Relaxed structures: ZrPdIn5

The amount of Ni in ZrPdIn5 was varied, by putting it in place of one Pd atom in cells of 42 and 28 atoms. In each cell the atoms and the lattice relaxed.

ZrPdIn5 (P4/mmm), relaxed in HSE06:
{"group": "P4/mmm", "cell": {"a": 4.643, "c": 7.188}, "sites": [["In", "1c", 0.5, 0.5, 0], ["In", "4i", 0, 0.5, 0.2904], ["Pd", "1b", 0, 0, 0.5], ["Zr", "1a", 0, 0, 0]]}

ZrPdIn5 (P4/mmm), relaxed in HSE12s:
{"group": "P4/mmm", "cell": {"a": 4.636, "c": 7.203}, "sites": [["In", "1c", 0.5, 0.5, 0], ["In", "4i", 0, 0.5, 0.2908], ["Pd", "1b", 0, 0, 0.5], ["Zr", "1a", 0, 0, 0]]}

Ni substituting for Pd in ZrPdIn5 (P4/mmm), 16.7% Ni, relaxed in r2SCAN:
{"group": "C2/m", "cell": {"a": 13.108, "b": 14.419, "c": 10.312, "beta": 108.41}, "sites": [["In", "4e", 0.25, 0.25, 0], ["In", "4h", 0, 0.105, 0.5], ["In", "4h", 0, 0.3955, 0.5], ["In", "8j", 0.0808, 0.1027, 0.8373], ["In", "8j", 0.0834, 0.2498, 0.3335], ["In", "8j", 0.0839, 0.3954, 0.8331], ["In", "8j", 0.1621, 0.1024, 0.1625], ["In", "8j", 0.1673, 0.3955, 0.1671], ["In", "8j", 0.2491, 0.105, 0.4995], ["Ni", "2a", 0, 0, 0], ["Pd", "2b", 0, 0.5, 0], ["Pd", "4i", 0.1658, 0, 0.6678], ["Pd", "4i", 0.1681, 0.5, 0.6676], ["Zr", "4g", 0, 0.2524, 0], ["Zr", "8j", 0.1675, 0.2502, 0.6698]]}

Ni substituting for Pd in ZrPdIn5 (P4/mmm), 16.7% Ni, relaxed in PBEsol:
{"group": "C2/m", "cell": {"a": 13.001, "b": 14.325, "c": 10.222, "beta": 108.4}, "sites": [["In", "4e", 0.25, 0.25, 0], ["In", "4h", 0, 0.1054, 0.5], ["In", "4h", 0, 0.3952, 0.5], ["In", "8j", 0.0809, 0.1029, 0.8372], ["In", "8j", 0.0833, 0.2499, 0.3332], ["In", "8j", 0.0839, 0.3951, 0.8331], ["In", "8j", 0.1623, 0.1026, 0.1626], ["In", "8j", 0.1673, 0.3953, 0.167], ["In", "8j", 0.2492, 0.1054, 0.4995], ["Ni", "2a", 0, 0, 0], ["Pd", "2b", 0, 0.5, 0], ["Pd", "4i", 0.1657, 0, 0.6678], ["Pd", "4i", 0.1682, 0.5, 0.6675], ["Zr", "4g", 0, 0.2521, 0], ["Zr", "8j", 0.1676, 0.2501, 0.6699]]}

Ni substituting for Pd in ZrPdIn5 (P4/mmm), 16.7% Ni, relaxed in HSE06:
{"group": "C2/m", "cell": {"a": 13.121, "b": 14.406, "c": 10.306, "beta": 108.47}, "sites": [["In", "4e", 0.25, 0.25, 0], ["In", "4h", 0, 0.105, 0.5], ["In", "4h", 0, 0.3955, 0.5], ["In", "8j", 0.0806, 0.1027, 0.8373], ["In", "8j", 0.0835, 0.2498, 0.3335], ["In", "8j", 0.0839, 0.3954, 0.833], ["In", "8j", 0.1621, 0.1024, 0.1626], ["In", "8j", 0.1673, 0.3954, 0.1671], ["In", "8j", 0.2492, 0.105, 0.4994], ["Ni", "2a", 0, 0, 0], ["Pd", "2b", 0, 0.5, 0], ["Pd", "4i", 0.1658, 0, 0.668], ["Pd", "4i", 0.1681, 0.5, 0.6675], ["Zr", "4g", 0, 0.2524, 0], ["Zr", "8j", 0.1673, 0.2502, 0.6696]]}

Ni substituting for Pd in ZrPdIn5 (P4/mmm), 16.7% Ni, relaxed in HSE12s:
{"group": "C2/m", "cell": {"a": 13.11, "b": 14.421, "c": 10.297, "beta": 108.5}, "sites": [["In", "4e", 0.25, 0.25, 0], ["In", "4h", 0, 0.1049, 0.5], ["In", "4h", 0, 0.3956, 0.5], ["In", "8j", 0.0805, 0.1024, 0.8373], ["In", "8j", 0.0836, 0.2498, 0.3336], ["In", "8j", 0.0839, 0.3956, 0.833], ["In", "8j", 0.162, 0.1022, 0.1625], ["In", "8j", 0.1673, 0.3956, 0.1672], ["In", "8j", 0.2491, 0.1048, 0.4993], ["Ni", "2a", 0, 0, 0], ["Pd", "2b", 0, 0.5, 0], ["Pd", "4i", 0.1657, 0, 0.6679], ["Pd", "4i", 0.1681, 0.5, 0.6675], ["Zr", "4g", 0, 0.2524, 0], ["Zr", "8j", 0.1673, 0.2501, 0.6696]]}

Ni substituting for Pd in ZrPdIn5 (P4/mmm), 25% Ni, relaxed in r2SCAN:
{"group": "I4/mmm", "cell": {"a": 9.165, "c": 14.58}, "sites": [["In", "8f", 0.25, 0.25, 0.25], ["In", "16n", 0, 0.2441, 0.1019], ["In", "16n", 0, 0.251, 0.3956], ["Ni", "2a", 0, 0, 0], ["Pd", "2b", 0, 0, 0.5], ["Pd", "4c", 0, 0.5, 0], ["Zr", "4d", 0, 0.5, 0.25], ["Zr", "4e", 0, 0, 0.2517]]}

Ni substituting for Pd in ZrPdIn5 (P4/mmm), 25% Ni, relaxed in PBEsol:
{"group": "I4/mmm", "cell": {"a": 9.097, "c": 14.462}, "sites": [["In", "8f", 0.25, 0.25, 0.25], ["In", "16n", 0, 0.2443, 0.1022], ["In", "16n", 0, 0.2509, 0.3953], ["Ni", "2a", 0, 0, 0], ["Pd", "2b", 0, 0, 0.5], ["Pd", "4c", 0, 0.5, 0], ["Zr", "4d", 0, 0.5, 0.25], ["Zr", "4e", 0, 0, 0.2514]]}

Ni substituting for Pd in ZrPdIn5 (P4/mmm), 25% Ni, relaxed in HSE06:
{"group": "I4/mmm", "cell": {"a": 9.149, "c": 14.609}, "sites": [["In", "8f", 0.25, 0.25, 0.25], ["In", "16n", 0, 0.244, 0.1017], ["In", "16n", 0, 0.251, 0.3958], ["Ni", "2a", 0, 0, 0], ["Pd", "2b", 0, 0, 0.5], ["Pd", "4c", 0, 0.5, 0], ["Zr", "4d", 0, 0.5, 0.25], ["Zr", "4e", 0, 0, 0.2515]]}

Ni substituting for Pd in ZrPdIn5 (P4/mmm), 25% Ni, relaxed in HSE12s:
{"group": "I4/mmm", "cell": {"a": 9.141, "c": 14.624}, "sites": [["In", "8f", 0.25, 0.25, 0.25], ["In", "16n", 0, 0.244, 0.1015], ["In", "16n", 0, 0.251, 0.3959], ["Ni", "2a", 0, 0, 0], ["Pd", "2b", 0, 0, 0.5], ["Pd", "4c", 0, 0.5, 0], ["Zr", "4d", 0, 0.5, 0.25], ["Zr", "4e", 0, 0, 0.2515]]}
